Relaxed structures: Ge2BiSb3Se8

In Ge2BiSb3Se8, every Bi atom was replaced by Sc, Ga or In. Each began in the structure of Ge2BiSb3Se8, and the atoms and the lattice relaxed within its symmetry.

Ge2InSb3Se8 (C222), held on the lattice of Ge2BiSb3Se8, relaxed in PBEsol (GPAW):
{"group": "C222", "cell": {"a": 8.02, "b": 11.208, "c": 8.015}, "sites": [["Ge", "2a", 0, 0, 0], ["Ge", "2c", 0, 0.5, 0.5], ["In", "2b", 0, 0.5, 0], ["Sb", "2d", 0, 0, 0.5], ["Sb", "4k", 0.25, 0.25, 0.7503], ["Se", "4g", 0, 0.2503, 0], ["Se", "4h", 0, 0.2535, 0.5], ["Se", "8l", 0.2492, 0.498, 0.248]]}
